Relaxed structures: InAlN2

Hydrostatic pressure was applied to InAlN2. The atoms and the lattice relaxed at each pressure.

InAlN2 (P3m1), relaxed in PBEsol+D3 (GPAW):
{"group": "P3m1", "cell": {"a": 3.291, "c": 5.436}, "sites": [["Al", "1a", 0, 0, 0.5039], ["In", "1c", "2/3", "1/3", 0.0057], ["N", "1a", 0, 0, 0.847], ["N", "1c", "2/3", "1/3", 0.4033]]}

InAlN2 (P3m1), relaxed in OFR2 (VASP):
{"group": "P3m1", "cell": {"a": 3.311, "c": 5.459}, "sites": [["Al", "1a", 0, 0, 0.5045], ["In", "1c", "2/3", "1/3", 0.0048], ["N", "1a", 0, 0, 0.8462], ["N", "1c", "2/3", "1/3", 0.4045]]}

InAlN2 (P3m1), at 2 GPa, relaxed in r2SCAN (VASP):
{"group": "P3m1", "cell": {"a": 3.295, "c": 5.439}, "sites": [["Al", "1a", 0, 0, 0.5048], ["In", "1c", "2/3", "1/3", 0.005], ["N", "1a", 0, 0, 0.8454], ["N", "1c", "2/3", "1/3", 0.4048]]}

InAlN2 (P3m1), at 2 GPa, relaxed in PBEsol (VASP):
{"group": "P3m1", "cell": {"a": 3.293, "c": 5.431}, "sites": [["Al", "1a", 0, 0, 0.5039], ["In", "1c", "2/3", "1/3", 0.0054], ["N", "1a", 0, 0, 0.8463], ["N", "1c", "2/3", "1/3", 0.4044]]}

InAlN2 (P3m1), at 2 GPa, relaxed in PBEsol+D3 (GPAW):
{"group": "P3m1", "cell": {"a": 3.277, "c": 5.419}, "sites": [["Al", "1a", 0, 0, 0.5038], ["In", "1c", "2/3", "1/3", 0.0062], ["N", "1a", 0, 0, 0.8467], ["N", "1c", "2/3", "1/3", 0.4033]]}

InAlN2 (P3m1), at 2 GPa, relaxed in OFR2 (VASP):
{"group": "P3m1", "cell": {"a": 3.296, "c": 5.441}, "sites": [["Al", "1a", 0, 0, 0.5043], ["In", "1c", "2/3", "1/3", 0.0053], ["N", "1a", 0, 0, 0.8459], ["N", "1c", "2/3", "1/3", 0.4045]]}

InAlN2 (P3m1), at 4 GPa, relaxed in r2SCAN (VASP):
{"group": "P3m1", "cell": {"a": 3.282, "c": 5.423}, "sites": [["Al", "1a", 0, 0, 0.5046], ["In", "1c", "2/3", "1/3", 0.0054], ["N", "1a", 0, 0, 0.8451], ["N", "1c", "2/3", "1/3", 0.4049]]}

InAlN2 (P3m1), at 4 GPa, relaxed in PBEsol (VASP):
{"group": "P3m1", "cell": {"a": 3.279, "c": 5.414}, "sites": [["Al", "1a", 0, 0, 0.5037], ["In", "1c", "2/3", "1/3", 0.0058], ["N", "1a", 0, 0, 0.846], ["N", "1c", "2/3", "1/3", 0.4044]]}

InAlN2 (P3m1), at 4 GPa, relaxed in PBEsol+D3 (GPAW):
{"group": "P3m1", "cell": {"a": 3.264, "c": 5.403}, "sites": [["Al", "1a", 0, 0, 0.5036], ["In", "1c", "2/3", "1/3", 0.0066], ["N", "1a", 0, 0, 0.8464], ["N", "1c", "2/3", "1/3", 0.4034]]}

InAlN2 (P3m1), at 4 GPa, relaxed in OFR2 (VASP):
{"group": "P3m1", "cell": {"a": 3.282, "c": 5.425}, "sites": [["Al", "1a", 0, 0, 0.5041], ["In", "1c", "2/3", "1/3", 0.0058], ["N", "1a", 0, 0, 0.8456], ["N", "1c", "2/3", "1/3", 0.4046]]}

InAlN2 (P3m1), at 6 GPa, relaxed in r2SCAN (VASP):
{"group": "P3m1", "cell": {"a": 3.269, "c": 5.407}, "sites": [["Al", "1a", 0, 0, 0.5044], ["In", "1c", "2/3", "1/3", 0.0058], ["N", "1a", 0, 0, 0.8448], ["N", "1c", "2/3", "1/3", 0.4049]]}

InAlN2 (P3m1), at 6 GPa, relaxed in PBEsol (VASP):
{"group": "P3m1", "cell": {"a": 3.266, "c": 5.398}, "sites": [["Al", "1a", 0, 0, 0.5035], ["In", "1c", "2/3", "1/3", 0.0062], ["N", "1a", 0, 0, 0.8457], ["N", "1c", "2/3", "1/3", 0.4045]]}

InAlN2 (P3m1), at 6 GPa, relaxed in PBEsol+D3 (GPAW):
{"group": "P3m1", "cell": {"a": 3.251, "c": 5.388}, "sites": [["Al", "1a", 0, 0, 0.5034], ["In", "1c", "2/3", "1/3", 0.0071], ["N", "1a", 0, 0, 0.8461], ["N", "1c", "2/3", "1/3", 0.4034]]}

InAlN2 (P3m1), at 6 GPa, relaxed in OFR2 (VASP):
{"group": "P3m1", "cell": {"a": 3.269, "c": 5.408}, "sites": [["Al", "1a", 0, 0, 0.5039], ["In", "1c", "2/3", "1/3", 0.0062], ["N", "1a", 0, 0, 0.8453], ["N", "1c", "2/3", "1/3", 0.4046]]}
